Relaxed structures: In2Al4P3As3

In In2Al4P3As3, one P atom in 12 (site 3 of 3) was replaced by Ge or Sb. All runs used one cell of 48 atoms, in which the atoms and the lattice relaxed.

In2Al4P3As3 (P3m1), relaxed in r2SCAN:
{"group": "P3m1", "cell": {"a": 4.03, "c": 19.954}, "sites": [["Al", "1b", "1/3", "2/3", 0.3353], ["Al", "1c", "2/3", "1/3", 0.1709], ["Al", "1c", "2/3", "1/3", 0.5001], ["Al", "1c", "2/3", "1/3", 0.8309], ["As", "1b", "1/3", "2/3", 0.2116], ["As", "1c", "2/3", "1/3", 0.0484], ["As", "1c", "2/3", "1/3", 0.3764], ["In", "1b", "1/3", "2/3", 0.6646], ["In", "1b", "1/3", "2/3", 0.9949], ["P", "1b", "1/3", "2/3", 0.536], ["P", "1b", "1/3", "2/3", 0.8667], ["P", "1c", "2/3", "1/3", 0.7122]]}

In2Al4P3As3 (P3m1), relaxed in PBEsol:
{"group": "P3m1", "cell": {"a": 4.022, "c": 19.887}, "sites": [["Al", "1a", 0, 0, 0.169], ["Al", "1a", 0, 0, 0.4993], ["Al", "1a", 0, 0, 0.8292], ["Al", "1c", "2/3", "1/3", 0.6645], ["As", "1a", 0, 0, 0.6233], ["As", "1a", 0, 0, 0.9522], ["As", "1c", "2/3", "1/3", 0.7884], ["In", "1c", "2/3", "1/3", 0.0056], ["In", "1c", "2/3", "1/3", 0.3353], ["P", "1a", 0, 0, 0.2881], ["P", "1c", "2/3", "1/3", 0.1336], ["P", "1c", "2/3", "1/3", 0.4637]]}

In2Al4P3As3 (P3m1), relaxed in r2SCAN+D3(BJ)-ATM:
{"group": "P3m1", "cell": {"a": 4.015, "c": 19.886}, "sites": [["Al", "1a", 0, 0, 0.169], ["Al", "1a", 0, 0, 0.4999], ["Al", "1a", 0, 0, 0.829], ["Al", "1c", "2/3", "1/3", 0.6647], ["As", "1a", 0, 0, 0.6236], ["As", "1a", 0, 0, 0.9515], ["As", "1c", "2/3", "1/3", 0.7883], ["In", "1c", "2/3", "1/3", 0.0052], ["In", "1c", "2/3", "1/3", 0.3356], ["P", "1a", 0, 0, 0.2878], ["P", "1c", "2/3", "1/3", 0.1333], ["P", "1c", "2/3", "1/3", 0.4641]]}

In2Al4P3As3 (P3m1), relaxed in HISS:
{"group": "P3m1", "cell": {"a": 4.013, "c": 19.847}, "sites": [["Al", "1a", 0, 0, 0.1691], ["Al", "1a", 0, 0, 0.4995], ["Al", "1a", 0, 0, 0.8294], ["Al", "1c", "2/3", "1/3", 0.6647], ["As", "1a", 0, 0, 0.6235], ["As", "1a", 0, 0, 0.9524], ["As", "1c", "2/3", "1/3", 0.7886], ["In", "1c", "2/3", "1/3", 0.0052], ["In", "1c", "2/3", "1/3", 0.3351], ["P", "1a", 0, 0, 0.2882], ["P", "1c", "2/3", "1/3", 0.1331], ["P", "1c", "2/3", "1/3", 0.4634]]}

In2Al4P3As3 (P3m1), relaxed in HSE06:
{"group": "P3m1", "cell": {"a": 4.031, "c": 19.937}, "sites": [["Al", "1b", "1/3", "2/3", 0.6646], ["Al", "1c", "2/3", "1/3", 0.1691], ["Al", "1c", "2/3", "1/3", 0.4996], ["Al", "1c", "2/3", "1/3", 0.8291], ["As", "1b", "1/3", "2/3", 0.7884], ["As", "1c", "2/3", "1/3", 0.6235], ["As", "1c", "2/3", "1/3", 0.952], ["In", "1b", "1/3", "2/3", 0.0052], ["In", "1b", "1/3", "2/3", 0.3352], ["P", "1b", "1/3", "2/3", 0.1334], ["P", "1b", "1/3", "2/3", 0.4637], ["P", "1c", "2/3", "1/3", 0.2881]]}

Ge substituting for P (site 3 of 3) in In2Al4P3As3 (P3m1), 1 in 12, relaxed in r2SCAN:
{"group": "P3m1", "cell": {"a": 8.057, "c": 20.063}, "sites": [["Al", "1a", 0, 0, 0.6629], ["Al", "1c", "2/3", "1/3", 0.1702], ["Al", "1c", "2/3", "1/3", 0.4994], ["Al", "1c", "2/3", "1/3", 0.8287], ["Al", "3d", 0.1663, 0.3326, 0.8281], ["Al", "3d", 0.1673, 0.3346, 0.1693], ["Al", "3d", 0.1689, 0.3378, 0.5005], ["Al", "3d", 0.5001, 0.0001, 0.6651], ["As", "1a", 0, 0, 0.7872], ["As", "1c", "2/3", "1/3", 0.6235], ["As", "1c", "2/3", "1/3", 0.9511], ["As", "3d", 0.1664, 0.3329, 0.9509], ["As", "3d", 0.1681, 0.3361, 0.6244], ["As", "3d", 0.5002, 0.0005, 0.7887], ["Ge", "1a", 0, 0, 0.4647], ["In", "1a", 0, 0, 0.0067], ["In", "1a", 0, 0, 0.3369], ["In", "3d", 0.002, 0.501, 0.3358], ["In", "3d", 0.5, 0, 0.0061], ["P", "1a", 0, 0, 0.1333], ["P", "1c", "2/3", "1/3", 0.2882], ["P", "3d", 0.0006, 0.5003, 0.4638], ["P", "3d", 0.1666, 0.3332, 0.2863], ["P", "3d", 0.5003, 0.0006, 0.1328]]}

Ge substituting for P (site 3 of 3) in In2Al4P3As3 (P3m1), 1 in 12, relaxed in PBEsol:
{"group": "P3m1", "cell": {"a": 8.041, "c": 19.999}, "sites": [["Al", "1a", 0, 0, 0.6621], ["Al", "1c", "2/3", "1/3", 0.1702], ["Al", "1c", "2/3", "1/3", 0.4987], ["Al", "1c", "2/3", "1/3", 0.8289], ["Al", "3d", 0.1661, 0.3323, 0.8282], ["Al", "3d", 0.1674, 0.3347, 0.1692], ["Al", "3d", 0.1691, 0.3383, 0.4998], ["Al", "3d", 0.5001, 0.0003, 0.6649], ["As", "1a", 0, 0, 0.7868], ["As", "1c", "2/3", "1/3", 0.6231], ["As", "1c", "2/3", "1/3", 0.9516], ["As", "3d", 0.1663, 0.3326, 0.9513], ["As", "3d", 0.1683, 0.3366, 0.624], ["As", "3d", 0.5003, 0.0005, 0.7888], ["Ge", "1a", 0, 0, 0.4647], ["In", "1a", 0, 0, 0.0074], ["In", "1a", 0, 0, 0.3369], ["In", "3d", 0.0001, 0.5, 0.0066], ["In", "3d", 0.0021, 0.501, 0.3357], ["P", "1a", 0, 0, 0.1338], ["P", "1c", "2/3", "1/3", 0.2885], ["P", "3d", 0.0006, 0.5003, 0.4635], ["P", "3d", 0.1665, 0.3331, 0.2866], ["P", "3d", 0.5004, 0.0007, 0.1331]]}

Ge substituting for P (site 3 of 3) in In2Al4P3As3 (P3m1), 1 in 12, relaxed in r2SCAN+D3(BJ)-ATM:
{"group": "P3m1", "cell": {"a": 8.027, "c": 19.996}, "sites": [["Al", "1a", 0, 0, 0.6628], ["Al", "1c", "2/3", "1/3", 0.1702], ["Al", "1c", "2/3", "1/3", 0.4994], ["Al", "1c", "2/3", "1/3", 0.8286], ["Al", "3d", 0.1663, 0.3326, 0.828], ["Al", "3d", 0.1673, 0.3346, 0.1692], ["Al", "3d", 0.1689, 0.3379, 0.5005], ["Al", "3d", 0.5001, 0.0002, 0.665], ["As", "1a", 0, 0, 0.7871], ["As", "1c", "2/3", "1/3", 0.6235], ["As", "1c", "2/3", "1/3", 0.9509], ["As", "3d", 0.1664, 0.3328, 0.9508], ["As", "3d", 0.1681, 0.3362, 0.6244], ["As", "3d", 0.5002, 0.0005, 0.7886], ["Ge", "1a", 0, 0, 0.4648], ["In", "1a", 0, 0, 0.0068], ["In", "1a", 0, 0, 0.337], ["In", "3d", 0.002, 0.501, 0.3359], ["In", "3d", 0.5, 0, 0.0062], ["P", "1a", 0, 0, 0.1334], ["P", "1c", "2/3", "1/3", 0.2882], ["P", "3d", 0.0006, 0.5003, 0.4639], ["P", "3d", 0.1666, 0.3332, 0.2863], ["P", "3d", 0.5003, 0.0007, 0.1328]]}

Ge substituting for P (site 3 of 3) in In2Al4P3As3 (P3m1), 1 in 12, relaxed in HSE06:
{"group": "P3m1", "cell": {"a": 8.064, "c": 20.039}, "sites": [["Al", "1a", 0, 0, 0.6629], ["Al", "1c", "2/3", "1/3", 0.17], ["Al", "1c", "2/3", "1/3", 0.4992], ["Al", "1c", "2/3", "1/3", 0.8291], ["Al", "3d", 0.1663, 0.3326, 0.8284], ["Al", "3d", 0.1673, 0.3347, 0.1691], ["Al", "3d", 0.1695, 0.3389, 0.5004], ["Al", "3d", 0.5002, 0.0004, 0.6653], ["As", "1a", 0, 0, 0.7872], ["As", "1c", "2/3", "1/3", 0.6235], ["As", "1c", "2/3", "1/3", 0.9517], ["As", "3d", 0.1664, 0.3328, 0.9514], ["As", "3d", 0.1682, 0.3364, 0.6244], ["As", "3d", 0.5003, 0.0006, 0.7889], ["Ge", "1a", 0, 0, 0.4642], ["In", "1a", 0, 0, 0.0066], ["In", "1a", 0, 0, 0.3361], ["In", "3d", 0.0019, 0.5009, 0.3354], ["In", "3d", 0.5, 0.0001, 0.006], ["P", "1a", 0, 0, 0.1334], ["P", "1c", "2/3", "1/3", 0.2883], ["P", "3d", 0.0004, 0.5002, 0.4635], ["P", "3d", 0.1668, 0.3336, 0.2864], ["P", "3d", 0.5003, 0.0006, 0.1328]]}

Sb substituting for P (site 3 of 3) in In2Al4P3As3 (P3m1), 1 in 12, relaxed in r2SCAN:
{"group": "P3m1", "cell": {"a": 8.102, "c": 20.041}, "sites": [["Al", "1a", 0, 0, 0.6644], ["Al", "1c", "2/3", "1/3", 0.1687], ["Al", "1c", "2/3", "1/3", 0.5017], ["Al", "1c", "2/3", "1/3", 0.83], ["Al", "3d", 0.1662, 0.3324, 0.8296], ["Al", "3d", 0.168, 0.3359, 0.167], ["Al", "3d", 0.1766, 0.3532, 0.5031], ["Al", "3d", 0.5001, 0.0003, 0.6671], ["As", "1a", 0, 0, 0.7882], ["As", "1c", "2/3", "1/3", 0.6252], ["As", "1c", "2/3", "1/3", 0.9517], ["As", "3d", 0.1663, 0.3326, 0.9518], ["As", "3d", 0.1683, 0.3365, 0.6261], ["As", "3d", 0.5002, 0.0004, 0.7901], ["In", "1a", 0, 0, 0.0052], ["In", "1a", 0, 0, 0.3243], ["In", "3d", 0.0005, 0.5003, 0.3352], ["In", "3d", 0.5001, 0.0003, 0.0041], ["P", "1a", 0, 0, 0.1331], ["P", "1c", "2/3", "1/3", 0.288], ["P", "3d", 0.1695, 0.3391, 0.285], ["P", "3d", 0.5001, 0.0001, 0.4642], ["P", "3d", 0.5006, 0.0011, 0.1318], ["Sb", "1a", 0, 0, 0.4617]]}

Sb substituting for P (site 3 of 3) in In2Al4P3As3 (P3m1), 1 in 12, relaxed in PBEsol:
{"group": "P3m1", "cell": {"a": 8.086, "c": 19.971}, "sites": [["Al", "1a", 0, 0, 0.6637], ["Al", "1c", "2/3", "1/3", 0.1687], ["Al", "1c", "2/3", "1/3", 0.5011], ["Al", "1c", "2/3", "1/3", 0.8302], ["Al", "3d", 0.1661, 0.3321, 0.8297], ["Al", "3d", 0.168, 0.3361, 0.1669], ["Al", "3d", 0.1768, 0.3537, 0.5025], ["Al", "3d", 0.5002, 0.0004, 0.667], ["As", "1a", 0, 0, 0.7879], ["As", "1c", "2/3", "1/3", 0.625], ["As", "1c", "2/3", "1/3", 0.9523], ["As", "3d", 0.1662, 0.3323, 0.9523], ["As", "3d", 0.1684, 0.3368, 0.6258], ["As", "3d", 0.5002, 0.0003, 0.7903], ["In", "1a", 0, 0, 0.006], ["In", "1a", 0, 0, 0.324], ["In", "3d", 0.0004, 0.5002, 0.3351], ["In", "3d", 0.5001, 0.0002, 0.0046], ["P", "1a", 0, 0, 0.1336], ["P", "1c", "2/3", "1/3", 0.2882], ["P", "3d", 0.1697, 0.3394, 0.2853], ["P", "3d", 0.5003, 0.0006, 0.4638], ["P", "3d", 0.5006, 0.0012, 0.1321], ["Sb", "1a", 0, 0, 0.4614]]}

Sb substituting for P (site 3 of 3) in In2Al4P3As3 (P3m1), 1 in 12, relaxed in r2SCAN+D3(BJ)-ATM:
{"group": "P3m1", "cell": {"a": 8.072, "c": 19.972}, "sites": [["Al", "1a", 0, 0, 0.6643], ["Al", "1c", "2/3", "1/3", 0.1687], ["Al", "1c", "2/3", "1/3", 0.5017], ["Al", "1c", "2/3", "1/3", 0.83], ["Al", "3d", 0.1662, 0.3324, 0.8295], ["Al", "3d", 0.168, 0.3359, 0.167], ["Al", "3d", 0.1766, 0.3533, 0.5031], ["Al", "3d", 0.5002, 0.0003, 0.6671], ["As", "1a", 0, 0, 0.7881], ["As", "1c", "2/3", "1/3", 0.6252], ["As", "1c", "2/3", "1/3", 0.9516], ["As", "3d", 0.1663, 0.3326, 0.9517], ["As", "3d", 0.1683, 0.3365, 0.6261], ["As", "3d", 0.5002, 0.0003, 0.7901], ["In", "1a", 0, 0, 0.0054], ["In", "1a", 0, 0, 0.3242], ["In", "3d", 0.0005, 0.5002, 0.3353], ["In", "3d", 0.5001, 0.0003, 0.0042], ["P", "1a", 0, 0, 0.1332], ["P", "1c", "2/3", "1/3", 0.288], ["P", "3d", 0.1696, 0.3393, 0.285], ["P", "3d", 0.5002, 0.0003, 0.4643], ["P", "3d", 0.5006, 0.0012, 0.1319], ["Sb", "1a", 0, 0, 0.4616]]}

Sb substituting for P (site 3 of 3) in In2Al4P3As3 (P3m1), 1 in 12, relaxed in HISS:
{"group": "P3m1", "cell": {"a": 8.066, "c": 19.932}, "sites": [["Al", "1a", 0, 0, 0.6642], ["Al", "1c", "2/3", "1/3", 0.1688], ["Al", "1c", "2/3", "1/3", 0.5012], ["Al", "1c", "2/3", "1/3", 0.8304], ["Al", "3d", 0.1662, 0.3324, 0.8299], ["Al", "3d", 0.168, 0.3359, 0.1671], ["Al", "3d", 0.1766, 0.3532, 0.5026], ["Al", "3d", 0.5002, 0.0004, 0.6671], ["As", "1a", 0, 0, 0.7883], ["As", "1c", "2/3", "1/3", 0.625], ["As", "1c", "2/3", "1/3", 0.9526], ["As", "3d", 0.1663, 0.3326, 0.9526], ["As", "3d", 0.1683, 0.3366, 0.626], ["As", "3d", 0.5002, 0.0004, 0.7903], ["In", "1a", 0, 0, 0.0053], ["In", "1a", 0, 0, 0.3241], ["In", "3d", 0.0005, 0.5003, 0.3348], ["In", "3d", 0.5001, 0.0002, 0.0042], ["P", "1a", 0, 0, 0.1329], ["P", "1c", "2/3", "1/3", 0.2884], ["P", "3d", 0.1694, 0.3388, 0.2854], ["P", "3d", 0.5, 0.0001, 0.4636], ["P", "3d", 0.5005, 0.0011, 0.1317], ["Sb", "1a", 0, 0, 0.4614]]}

Sb substituting for P (site 3 of 3) in In2Al4P3As3 (P3m1), 1 in 12, relaxed in HSE06:
{"group": "P3m1", "cell": {"a": 8.105, "c": 20.021}, "sites": [["Al", "1a", 0, 0, 0.6641], ["Al", "1c", "2/3", "1/3", 0.1688], ["Al", "1c", "2/3", "1/3", 0.5014], ["Al", "1c", "2/3", "1/3", 0.8301], ["Al", "3d", 0.1662, 0.3323, 0.8296], ["Al", "3d", 0.168, 0.3359, 0.1671], ["Al", "3d", 0.1767, 0.3533, 0.5027], ["Al", "3d", 0.5002, 0.0003, 0.667], ["As", "1a", 0, 0, 0.7881], ["As", "1c", "2/3", "1/3", 0.6251], ["As", "1c", "2/3", "1/3", 0.9522], ["As", "3d", 0.1663, 0.3326, 0.9522], ["As", "3d", 0.1683, 0.3366, 0.626], ["As", "3d", 0.5002, 0.0004, 0.7901], ["In", "1a", 0, 0, 0.0054], ["In", "1a", 0, 0, 0.3242], ["In", "3d", 0.0005, 0.5002, 0.3349], ["In", "3d", 0.5001, 0.0002, 0.0043], ["P", "1a", 0, 0, 0.1332], ["P", "1c", "2/3", "1/3", 0.2882], ["P", "3d", 0.1695, 0.339, 0.2853], ["P", "3d", 0.5001, 0.0002, 0.4639], ["P", "3d", 0.5006, 0.0011, 0.1319], ["Sb", "1a", 0, 0, 0.4616]]}
